Crystal record: Ba2Cl3Br (P-3m1)

Ba2Cl3Br was built from Ba2H3Br (P-3m1) by replacing H by Cl.

How was it computed?
VASP relaxed the cell in HSE06, with PBE PAW potentials (Cl, Br, Ba_sv_GW), a 520 eV cutoff, Gaussian smearing of 0.02 eV, 25% exact exchange screened at 0.2 1/Å, and energies, forces and stresses corrected to twice the k-points along each axis by r2SCAN's change. A copy was also relaxed with r2SCAN (VASP).

Computing times, on virtual CPUs of a shared AMD EPYC server
Method | k-points | One run
HSE06 (VASP) | 3×3×2 | not given
r2SCAN (VASP) | 5×5×3 | not given
GLLB-SC (GPAW) | 5×5×3 | 63 s on 2 CPUs
SCAN0 (VASP) | 3×3×2 | not given
RPA@r2SCAN (VASP) | n/a | not given
One run is the wall time to compute the 6-atom cell from scratch, at fixed geometry with those k-points, plus any analysis of its bands, orbitals and charges, which differs between methods. Semilocal runs correct the energies, forces and stresses of HSE06 (VASP) for a coarse k-mesh, and a single run's time leaves them out. The RPA's time for a cell covers about twenty starts of its program, on the primitive cell and several k-meshes, which count as one run.

The cell's proportions changed by 23% as it relaxed. A machine-learned potential finds that this structure, once disturbed, distorts and gains at least 102 meV per atom. The formation energy's elemental references include the Br2 molecule. The HSE06 k-mesh is coarse, which can put its gap about 0.05 eV off.

What does the calculation predict?
Property | Method and value
Band gap (eV) | HSE06 gives 4.99, r2SCAN gives 4.26
Formation energy (eV/atom) | HSE06 gives −2.590, r2SCAN gives −2.782
Volume per atom (Å³) | HSE06 gives 30.54, r2SCAN gives 29.91
Harmonic-mean electron mass (m_e) | HSE06 gives 0.442, r2SCAN gives 0.463

In HSE06 the gap is direct; the valence edge is mainly Br p and Cl p. GLLB-SC in the program GPAW disagrees on the band gap, giving 7.31 eV. Local-orbital PBEsol in the program SIESTA disagrees on the volume per atom, giving 27.35 Å³.

What is known of its stability?
At 0 K, PBEsol in the program GPAW finds almost no stiffness against one strain, though PBEsol in the program VASP finds no imaginary vibration at the zone centre. The RPA's numerical error is about 5 meV per atom in a crystal with a clear gap and 15 in one without, or at times three times that, so it doesn't resolve smaller differences. In RPA@r2SCAN (VASP), at the HSE06 geometry, this crystal's formation energy from the elements is −2.781 eV/atom.

Where are the atoms?
The crystal is trigonal (P-3m1). Its primitive cell in JSON:
{"lattice_angstrom": [[5.2668, 0.0, 0.0], [-2.6334, 4.5612, 0.0], [0.0, 0.0, 7.6288]], "species": ["Cl", "Cl", "Cl", "Br", "Ba", "Ba"], "fractional": [[0.0, 0.0, 0.0], [0.3333, 0.6667, 0.7926], [0.6667, 0.3333, 0.2074], [0.0, 0.0, 0.5], [0.3333, 0.6667, 0.223], [0.6667, 0.3333, 0.777]]}